Relaxed structures: MgSnAs2

In MgSnAs2, every Sn atom was replaced by Si, Ge or Pb. Each began in the structure of MgSnAs2, and the atoms and the lattice relaxed within its symmetry.

MgSnAs2 (P3m1), relaxed in r2SCAN (VASP):
{"group": "P3m1", "cell": {"a": 4.279, "c": 6.994}, "sites": [["As", "1a", 0, 0, 0.8659], ["As", "1c", "2/3", "1/3", 0.3916], ["Mg", "1a", 0, 0, 0.4733], ["Sn", "1c", "2/3", "1/3", 0.0291]]}

MgSnAs2 (P3m1), relaxed in PBEsol (Quantum ESPRESSO):
{"group": "P3m1", "cell": {"a": 4.284, "c": 6.943}, "sites": [["As", "1a", 0, 0, 0.8651], ["As", "1c", "2/3", "1/3", 0.3952], ["Mg", "1a", 0, 0, 0.471], ["Sn", "1c", "2/3", "1/3", 0.0288]]}

MgSnAs2 (P3m1), relaxed in PBEsol+D3 (GPAW):
{"group": "P3m1", "cell": {"a": 4.246, "c": 6.87}, "sites": [["As", "1a", 0, 0, 0.8645], ["As", "1c", "2/3", "1/3", 0.3953], ["Mg", "1a", 0, 0, 0.4723], ["Sn", "1c", "2/3", "1/3", 0.0279]]}

MgSnAs2 (P3m1), relaxed in SCAN (VASP):
{"group": "P3m1", "cell": {"a": 4.277, "c": 6.987}, "sites": [["As", "1a", 0, 0, 0.8651], ["As", "1c", "2/3", "1/3", 0.393], ["Mg", "1a", 0, 0, 0.4725], ["Sn", "1c", "2/3", "1/3", 0.0293]]}

MgSnAs2 (P3m1), relaxed in LDA (CP2K):
{"group": "P3m1", "cell": {"a": 4.245, "c": 6.892}, "sites": [["As", "1a", 0, 0, 0.8661], ["As", "1c", "2/3", "1/3", 0.3929], ["Mg", "1a", 0, 0, 0.4721], ["Sn", "1c", "2/3", "1/3", 0.0289]]}

MgSiAs2 (P3m1), relaxed in r2SCAN (VASP):
{"group": "P3m1", "cell": {"a": 4.033, "c": 6.81}, "sites": [["As", "1a", 0, 0, 0.8842], ["As", "1c", "2/3", "1/3", 0.3594], ["Mg", "1a", 0, 0, 0.4864], ["Si", "1c", "2/3", "1/3", 0.03]]}

MgSiAs2 (P3m1), relaxed in PBEsol+D3 (GPAW):
{"group": "P3m1", "cell": {"a": 3.99, "c": 6.771}, "sites": [["As", "1a", 0, 0, 0.883], ["As", "1c", "2/3", "1/3", 0.359], ["Mg", "1a", 0, 0, 0.4912], ["Si", "1c", "2/3", "1/3", 0.0268]]}

MgSiAs2 (P3m1), relaxed in SCAN (VASP):
{"group": "P3m1", "cell": {"a": 4.023, "c": 6.802}, "sites": [["As", "1a", 0, 0, 0.8843], ["As", "1c", "2/3", "1/3", 0.3595], ["Mg", "1a", 0, 0, 0.4869], ["Si", "1c", "2/3", "1/3", 0.0294]]}

MgSiAs2 (P3m1), relaxed in LDA (CP2K):
{"group": "P3m1", "cell": {"a": 4.005, "c": 6.76}, "sites": [["As", "1a", 0, 0, 0.8836], ["As", "1c", "2/3", "1/3", 0.3601], ["Mg", "1a", 0, 0, 0.4887], ["Si", "1c", "2/3", "1/3", 0.0276]]}

MgGeAs2 (P3m1), relaxed in r2SCAN (VASP):
{"group": "P3m1", "cell": {"a": 4.124, "c": 6.838}, "sites": [["As", "1a", 0, 0, 0.8787], ["As", "1c", "2/3", "1/3", 0.3713], ["Ge", "1c", "2/3", "1/3", 0.0292], ["Mg", "1a", 0, 0, 0.4808]]}

MgGeAs2 (P3m1), relaxed in PBEsol (Quantum ESPRESSO):
{"group": "P3m1", "cell": {"a": 4.118, "c": 6.849}, "sites": [["As", "1a", 0, 0, 0.8787], ["As", "1c", "2/3", "1/3", 0.3707], ["Ge", "1c", "2/3", "1/3", 0.0271], ["Mg", "1a", 0, 0, 0.4836]]}

MgGeAs2 (P3m1), relaxed in PBEsol+D3 (GPAW):
{"group": "P3m1", "cell": {"a": 4.086, "c": 6.774}, "sites": [["As", "1a", 0, 0, 0.8775], ["As", "1c", "2/3", "1/3", 0.3719], ["Ge", "1c", "2/3", "1/3", 0.0264], ["Mg", "1a", 0, 0, 0.4842]]}

MgGeAs2 (P3m1), relaxed in SCAN (VASP):
{"group": "P3m1", "cell": {"a": 4.119, "c": 6.832}, "sites": [["As", "1a", 0, 0, 0.8788], ["As", "1c", "2/3", "1/3", 0.3717], ["Ge", "1c", "2/3", "1/3", 0.028], ["Mg", "1a", 0, 0, 0.4815]]}

MgGeAs2 (P3m1), relaxed in LDA (CP2K):
{"group": "P3m1", "cell": {"a": 4.088, "c": 6.781}, "sites": [["As", "1a", 0, 0, 0.879], ["As", "1c", "2/3", "1/3", 0.3701], ["Ge", "1c", "2/3", "1/3", 0.0272], ["Mg", "1a", 0, 0, 0.4837]]}

MgPbAs2 (P3m1), relaxed in PBEsol (Quantum ESPRESSO):
{"group": "P3m1", "cell": {"a": 4.368, "c": 6.984}, "sites": [["As", "1a", 0, 0, 0.8578], ["As", "1c", "2/3", "1/3", 0.4073], ["Mg", "1a", 0, 0, 0.4673], ["Pb", "1c", "2/3", "1/3", 0.0276]]}

MgPbAs2 (P3m1), relaxed in PBEsol+D3 (GPAW):
{"group": "P3m1", "cell": {"a": 4.328, "c": 6.906}, "sites": [["As", "1a", 0, 0, 0.8575], ["As", "1c", "2/3", "1/3", 0.4074], ["Mg", "1a", 0, 0, 0.4681], ["Pb", "1c", "2/3", "1/3", 0.027]]}

MgPbAs2 (P3m1), relaxed in SCAN (VASP):
{"group": "P3m1", "cell": {"a": 4.354, "c": 7.034}, "sites": [["As", "1a", 0, 0, 0.8583], ["As", "1c", "2/3", "1/3", 0.4037], ["Mg", "1a", 0, 0, 0.4701], ["Pb", "1c", "2/3", "1/3", 0.0279]]}

MgPbAs2 (P3m1), relaxed in LDA (CP2K):
{"group": "P3m1", "cell": {"a": 4.309, "c": 6.924}, "sites": [["As", "1a", 0, 0, 0.8608], ["As", "1c", "2/3", "1/3", 0.4028], ["Mg", "1a", 0, 0, 0.4684], ["Pb", "1c", "2/3", "1/3", 0.0279]]}

MgPbAs2 (P3m1), held on the lattice of MgSnAs2, relaxed in r2SCAN (VASP):
{"group": "P3m1", "cell": {"a": 4.279, "c": 6.994}, "sites": [["As", "1a", 0, 0, 0.8561], ["As", "1c", "2/3", "1/3", 0.4031], ["Mg", "1a", 0, 0, 0.4721], ["Pb", "1c", "2/3", "1/3", 0.0287]]}

MgPbAs2 (P3m1), held on the lattice of MgSnAs2, relaxed in PBEsol (Quantum ESPRESSO):
{"group": "P3m1", "cell": {"a": 4.284, "c": 6.943}, "sites": [["As", "1a", 0, 0, 0.8555], ["As", "1c", "2/3", "1/3", 0.4073], ["Mg", "1a", 0, 0, 0.4684], ["Pb", "1c", "2/3", "1/3", 0.0288]]}

MgPbAs2 (P3m1), held on the lattice of MgSnAs2, relaxed in PBEsol+D3 (GPAW):
{"group": "P3m1", "cell": {"a": 4.247, "c": 6.87}, "sites": [["As", "1a", 0, 0, 0.8554], ["As", "1c", "2/3", "1/3", 0.4068], ["Mg", "1a", 0, 0, 0.4699], ["Pb", "1c", "2/3", "1/3", 0.028]]}

MgPbAs2 (P3m1), held on the lattice of MgSnAs2, relaxed in SCAN (VASP):
{"group": "P3m1", "cell": {"a": 4.277, "c": 6.987}, "sites": [["As", "1a", 0, 0, 0.8565], ["As", "1c", "2/3", "1/3", 0.4036], ["Mg", "1a", 0, 0, 0.4713], ["Pb", "1c", "2/3", "1/3", 0.0286]]}

MgPbAs2 (P3m1), held on the lattice of MgSnAs2, relaxed in LDA (CP2K):
{"group": "P3m1", "cell": {"a": 4.245, "c": 6.893}, "sites": [["As", "1a", 0, 0, 0.8591], ["As", "1c", "2/3", "1/3", 0.4017], ["Mg", "1a", 0, 0, 0.4713], ["Pb", "1c", "2/3", "1/3", 0.0279]]}
